Relaxed structures: C2H6Zn

Hydrostatic pressure was applied to C2H6Zn. The atoms and the lattice relaxed at each pressure.

C2H6Zn (P21/c), at 0.5 GPa, relaxed in HSE06+D3 (VASP):
{"group": "P2_1/c", "cell": {"a": 3.888, "b": 6.772, "c": 7.378, "beta": 119.23}, "sites": [["C", "4e", 0.2996, 0.1899, 0.2165], ["H", "4e", 0.1572, 0.1654, 0.677], ["H", "4e", 0.3349, 0.1427, 0.3662], ["H", "4e", 0.4069, 0.705, 0.2673], ["Zn", "2a", 0, 0, 0]]}

C2H6Zn (P21/c), at 0.5 GPa, relaxed in rVV10 (our DFT code):
{"group": "P2_1/c", "cell": {"a": 3.82, "b": 6.835, "c": 7.21, "beta": 118.45}, "sites": [["C", "4e", 0.3037, 0.1771, 0.2345], ["H", "4e", 0.1664, 0.1768, 0.6988], ["H", "4e", 0.3195, 0.1235, 0.3819], ["H", "4e", 0.3911, 0.6898, 0.2421], ["Zn", "2a", 0, 0, 0]]}

C2H6Zn (P21/c), at 0.5 GPa, relaxed in r2SCAN+D3(BJ) (our DFT code):
{"group": "P2_1/c", "cell": {"a": 3.776, "b": 6.64, "c": 7.254, "beta": 118.76}, "sites": [["C", "4e", 0.3008, 0.1922, 0.2191], ["H", "4e", 0.1546, 0.1603, 0.6799], ["H", "4e", 0.3333, 0.143, 0.3701], ["H", "4e", 0.3968, 0.7084, 0.2635], ["Zn", "2a", 0, 0, 0]]}

C2H6Zn (P21/c), at 1.5 GPa, relaxed in HSE06+D3 (VASP):
{"group": "P2_1/c", "cell": {"a": 3.77, "b": 6.645, "c": 7.152, "beta": 118.91}, "sites": [["C", "4e", 0.3069, 0.1887, 0.2274], ["H", "4e", 0.1636, 0.1632, 0.688], ["H", "4e", 0.3377, 0.1385, 0.3798], ["H", "4e", 0.3896, 0.7026, 0.2546], ["Zn", "2a", 0, 0, 0]]}

C2H6Zn (P21/c), at 1.5 GPa, relaxed in rVV10 (our DFT code):
{"group": "P2_1/c", "cell": {"a": 3.727, "b": 6.728, "c": 7.039, "beta": 118.22}, "sites": [["C", "4e", 0.3095, 0.1776, 0.2414], ["H", "4e", 0.1715, 0.1736, 0.7046], ["H", "4e", 0.3215, 0.1232, 0.3912], ["H", "4e", 0.3774, 0.6889, 0.2338], ["Zn", "2a", 0, 0, 0]]}

C2H6Zn (P21/c), at 1.5 GPa, relaxed in r2SCAN+D3(BJ) (our DFT code):
{"group": "P2_1/c", "cell": {"a": 3.688, "b": 6.545, "c": 7.063, "beta": 118.54}, "sites": [["C", "4e", 0.3076, 0.1906, 0.2287], ["H", "4e", 0.1608, 0.1592, 0.6901], ["H", "4e", 0.3379, 0.1387, 0.3823], ["H", "4e", 0.3827, 0.706, 0.2531], ["Zn", "2a", 0, 0, 0]]}
